Cubic Mg2YAu from first principles

The starting structure is a calculated one from the Open Quantum Materials Database.

Method
We optimised the atoms and lattice with plane-wave r2SCAN in our DFT code, keeping the symmetry. For comparison we relaxed it with the hybrid HSE06 (our DFT code).

Computing times, on virtual CPUs of a shared AMD EPYC server
Method | k-points | One run
r2SCAN (our DFT code) | 9×9×9 | 16 s on 1 CPU
r2SCAN (VASP) | 9×9×9 | not given
OFR2 (VASP) | 9×9×9 | not given
LAK (VASP) | 9×9×9 | not given
HSE06 (our DFT code) | 7×7×7 | 39 s on 2 CPUs
One run is the wall time to compute the 4-atom cell from scratch, at fixed geometry with those k-points, plus any analysis of its bands, orbitals and charges, which differs between methods.

The plasma energy is the unscreened one, from the bands' slopes on the Fermi surface, which was sampled on a fine grid of its own, and not on the k-mesh. It is not the plasmon's energy, which is shifted by transitions between bands. Among metals that have been measured, Drude fits to optical data mostly come within 10% of such values for simple and noble metals. They are up to about 40% lower for transition metals and their compounds, and lower still for strongly correlated ones. Spin-orbit coupling can matter with Au: in tests on metals with 5d elements, it lowered the plasma energy by 5% typically and 17% at most. The product ρλ of resistivity and mean free path follows from the Fermi surface alone, which was sampled on a fine grid of its own, and not on the k-mesh. It assumes one mean free path λ for all electrons, and gives neither ρ nor λ by itself. The smaller it is, the less resistivity a thin film's or wire's surfaces add. As a guide to real films it is rough: among metals that have been measured, fits to resistivity against thickness match it for some, and are larger for most, at times tenfold. Spin-orbit coupling can matter with Au: in tests on W and Pt, it raised ρλ by 10 to 25%. HSE06 tends to make a metal's bands too wide and its moments too large, so a GGA is often nearer to measurement.

Structure
The crystal is cubic (F-43m). Its primitive cell in extended XYZ format, in Å:
4
Lattice="0 3.4947 3.4947 3.4947 0 3.4947 3.4947 3.4947 0" pbc="T T T"
Mg 3.495 3.495 3.495
Mg 5.242 5.242 5.242
Y 0 0 0
Au 1.747 1.747 1.747

Stability
At 0 K, PBEsol in our DFT code finds no imaginary vibration in a supercell of 108 atoms.

Properties
Method | Formation energy (eV/atom) | Volume per atom (Å³) | Drude plasma energy (mean over directions), in eV | Resistivity times mean free path, ρλ (mean over directions), in 10⁻¹⁶ Ω m²
r2SCAN | −0.475 | 21.34 | 3.40 | 22.0
HSE06 | −0.466 | 21.51 | n/a | n/a

It has no band gap in r2SCAN. It has none in HSE06 either.